Relaxed structures: La2ReO5

A uniaxial stress strained La2ReO5 along [110]. Positive strain is tensile. Indices refer to the conventional cell of the ordered crystal (I4/m). The atoms and the rest of the lattice relaxed, so that the only stress is the imposed one.

La2ReO5 (I4/m), -0.5% uniaxial strain along [110], relaxed in PBEsol (VASP):
{"group": "C2/m", "cell": {"a": 12.513, "b": 5.97, "c": 8.871, "beta": 134.75}, "sites": [["La", "4i", 0.1044, 0.5, 0.4215], ["La", "4i", 0.1824, 0, 0.7868], ["O", "4h", 0, 0.2498, 0.5], ["O", "8j", 0.0961, 0.259, 0.9066], ["O", "8j", 0.1888, 0.2574, 0.2842], ["Re", "4g", 0, 0.1866, 0]]}

La2ReO5 (I4/m), -1% uniaxial strain along [110], relaxed in PBEsol (VASP):
{"group": "C2/m", "cell": {"a": 12.45, "b": 5.98, "c": 8.849, "beta": 134.5}, "sites": [["La", "4i", 0.1046, 0.5, 0.4215], ["La", "4i", 0.182, 0, 0.7866], ["O", "4h", 0, 0.2495, 0.5], ["O", "8j", 0.0964, 0.2602, 0.9065], ["O", "8j", 0.1886, 0.2568, 0.2838], ["Re", "4g", 0, 0.1864, 0]]}

La2ReO5 (I4/m), -1.5% uniaxial strain along [110], relaxed in PBEsol (VASP):
{"group": "C2/m", "cell": {"a": 12.388, "b": 5.989, "c": 8.826, "beta": 134.24}, "sites": [["La", "4i", 0.1048, 0.5, 0.4216], ["La", "4i", 0.1816, 0, 0.7865], ["O", "4h", 0, 0.2492, 0.5], ["O", "8j", 0.0968, 0.2615, 0.9064], ["O", "8j", 0.1885, 0.2561, 0.2834], ["Re", "4g", 0, 0.1862, 0]]}

La2ReO5 (I4/m), -1.5% uniaxial strain along [110], other dimensions held, relaxed in PBEsol (VASP):
{"group": "C2/m", "cell": {"a": 12.388, "b": 5.961, "c": 8.826, "beta": 134.57}, "sites": [["La", "4i", 0.1051, 0.5, 0.7868], ["La", "4i", 0.183, 0, 0.5782], ["O", "4h", 0, 0.2504, 0.5], ["O", "8j", 0.0952, 0.2573, 0.2846], ["O", "8j", 0.1903, 0.2608, 0.0935], ["Re", "4g", 0, 0.1867, 0]]}
